Crystal record: Pt2Rh2CuAl3 (Pmm2)

This crystal was modelled from Rh4CuAl3 (Pmmm) by making a 2 + 2 superlattice of Rh and Pt (010) planes ({110} on the underlying cubic axes).

How was it computed?
Structure relaxed by r2SCAN in the program VASP. Relaxed separately: PBEsol (GPAW) and the machine-learned potential MACE-MPA-0.

Computing times, on virtual CPUs of a shared Intel Xeon server
Method | k-points | One run
r2SCAN (VASP) | 11×4×4 | not given
r2SCAN (GPAW) | 11×4×4 | 8.6 min on 8 CPUs
PBEsol (GPAW) | 11×4×4 | 5 min on 8 CPUs
MACE-MPA-0 | n/a | under 1 s on 1 CPU
PBEsol+DMFT (w2dynamics) | 10×4×4 | not given
One run is the wall time to compute the 16-atom cell from scratch, at fixed geometry with those k-points, plus any analysis of its bands, orbitals and charges, which differs between methods. DMFT's k-points and times are for primitive cells, which can have fewer atoms, and one run covers its bands and all the iterations of its loop.

The density of states is a broadened average over interpolated bands, and can be 20% or more from the value at the Fermi level itself.

What does the calculation predict?
Method | Formation energy (eV/atom) | Volume per atom (Å³) | Bulk modulus (GPa) | Density of states within 0.4 eV of E_F (states/eV per atom)
r2SCAN | −0.910 | 13.56 | n/a | 0.27
PBEsol | −0.832 | 13.55 | n/a | 0.30
MACE-MPA-0 | −0.853 | 13.91 | 193 | n/a

It has no band gap in r2SCAN. Dynamical mean-field theory (PBEsol+DMFT in w2dynamics; U = 4.5 eV and J = 0.67 eV on Rh d) describes the paramagnet at 600 K. Such results depend on U and J. The paramagnet is a Fermi liquid. It has a mass enhancement of 1.0 and no large unscreened d moment.

What is known of its stability?
At 0 K, MACE-MPA-0 finds no imaginary vibration in a supercell of 64 atoms.

Where are the atoms?
Orthorhombic, Pmm2 (No. 25), with a = 3.241 Å, b = 8.166 Å, c = 8.198 Å
Al 1d (1/2, 1/2, 0.744), 1d (1/2, 1/2, 0.256), 2h (1/2, 0.242, 0.006), 2h (1/2, 0.241, 0.494)
Cu 1c (1/2, 0, 0.748), 1c (1/2, 0, 0.252)
Pt 1a (0, 0, 0.000), 1b (0, 1/2, 0.998), 2g (0, 0.254, 0.751)
Rh 1a (0, 0, 0.501), 1b (0, 1/2, 0.502), 2g (0, 0.255, 0.248)